Relaxed structures: GeSi6C7

In GeSi6C7, every Si atom was replaced by Sn or Pb. Each began in the structure of GeSi6C7, and the atoms and the lattice relaxed within its symmetry.

GeSi6C7 (R3m), unstable to distortion according to a learned potential, relaxed in optB88-vdW (CP2K):
{"group": "R3m", "cell": {"a": 2.872, "c": 69.915}, "sites": [["C", "3a", 0, 0, 0.2143], ["C", "3a", 0, 0, 0.3385], ["C", "3a", 0, 0, 0.36], ["C", "3a", 0, 0, 0.4474], ["C", "3a", 0, 0, 0.7508], ["C", "3a", 0, 0, 0.7733], ["C", "3a", 0, 0, 0.8879], ["Ge", "3a", 0, 0, 0.0395], ["Si", "3a", 0, 0, 0.0742], ["Si", "3a", 0, 0, 0.1862], ["Si", "3a", 0, 0, 0.4754], ["Si", "3a", 0, 0, 0.6262], ["Si", "3a", 0, 0, 0.6603], ["Si", "3a", 0, 0, 0.9161]]}

GeSn6C7 (R3m), unstable to distortion according to a learned potential, relaxed in optB88-vdW (CP2K):
{"group": "R3m", "cell": {"a": 3.212, "c": 79.343}, "sites": [["C", "3a", 0, 0, 0.2139], ["C", "3a", 0, 0, 0.3441], ["C", "3a", 0, 0, 0.3627], ["C", "3a", 0, 0, 0.4447], ["C", "3a", 0, 0, 0.7523], ["C", "3a", 0, 0, 0.7709], ["C", "3a", 0, 0, 0.8867], ["Ge", "3a", 0, 0, 0.0392], ["Sn", "3a", 0, 0, 0.0733], ["Sn", "3a", 0, 0, 0.1851], ["Sn", "3a", 0, 0, 0.4732], ["Sn", "3a", 0, 0, 0.6252], ["Sn", "3a", 0, 0, 0.6631], ["Sn", "3a", 0, 0, 0.9156]]}

GePb6C7 (R3m), unstable to distortion according to a learned potential, relaxed in optB88-vdW (CP2K):
{"group": "R3m", "cell": {"a": 3.177, "c": 90.424}, "sites": [["C", "3a", 0, 0, 0.2124], ["C", "3a", 0, 0, 0.3433], ["C", "3a", 0, 0, 0.3578], ["C", "3a", 0, 0, 0.4513], ["C", "3a", 0, 0, 0.7627], ["C", "3a", 0, 0, 0.7781], ["C", "3a", 0, 0, 0.8838], ["Ge", "3a", 0, 0, 0.0362], ["Pb", "3a", 0, 0, 0.0788], ["Pb", "3a", 0, 0, 0.1854], ["Pb", "3a", 0, 0, 0.4778], ["Pb", "3a", 0, 0, 0.6155], ["Pb", "3a", 0, 0, 0.6561], ["Pb", "3a", 0, 0, 0.911]]}
